Relaxed structures: La2ScLuO6

In La2ScLuO6, every La atom was replaced by Al, Ce, Nd or Bi. Each began in the structure of La2ScLuO6, and the atoms and the lattice relaxed within its symmetry.

La2ScLuO6 (P3m1), unstable to distortion according to a learned potential, relaxed in vdW-DF2 (SIESTA):
{"group": "P3m1", "cell": {"a": 3.814, "c": 12.241}, "sites": [["La", "1c", "2/3", "1/3", 0.3987], ["La", "1c", "2/3", "1/3", 0.8857], ["Lu", "1b", "1/3", "2/3", 0.1377], ["O", "1a", 0, 0, 0.505], ["O", "1a", 0, 0, 0.993], ["O", "1b", "1/3", "2/3", 0.3171], ["O", "1b", "1/3", "2/3", 0.8055], ["O", "1c", "2/3", "1/3", 0.1601], ["O", "1c", "2/3", "1/3", 0.6578], ["Sc", "1b", "1/3", "2/3", 0.6395]]}

Al2ScLuO6 (P3m1), relaxed in PBE (VASP):
{"group": "P3m1", "cell": {"a": 3.203, "c": 13.629}, "sites": [["Al", "1c", "2/3", "1/3", 0.3291], ["Al", "1c", "2/3", "1/3", 0.8195], ["Lu", "1b", "1/3", "2/3", 0.0995], ["O", "1a", 0, 0, 0.0255], ["O", "1a", 0, 0, 0.5343], ["O", "1b", "1/3", "2/3", 0.3562], ["O", "1b", "1/3", "2/3", 0.8467], ["O", "1c", "2/3", "1/3", 0.2003], ["O", "1c", "2/3", "1/3", 0.6906], ["Sc", "1b", "1/3", "2/3", 0.5984]]}

Bi2ScLuO6 (P3m1), unstable to distortion according to a learned potential, relaxed in vdW-DF2 (SIESTA):
{"group": "P3m1", "cell": {"a": 3.723, "c": 12.557}, "sites": [["Bi", "1c", "2/3", "1/3", 0.3932], ["Bi", "1c", "2/3", "1/3", 0.8807], ["Lu", "1b", "1/3", "2/3", 0.1302], ["O", "1a", 0, 0, 0.0018], ["O", "1a", 0, 0, 0.5137], ["O", "1b", "1/3", "2/3", 0.3136], ["O", "1b", "1/3", "2/3", 0.8028], ["O", "1c", "2/3", "1/3", 0.1667], ["O", "1c", "2/3", "1/3", 0.6634], ["Sc", "1b", "1/3", "2/3", 0.6337]]}
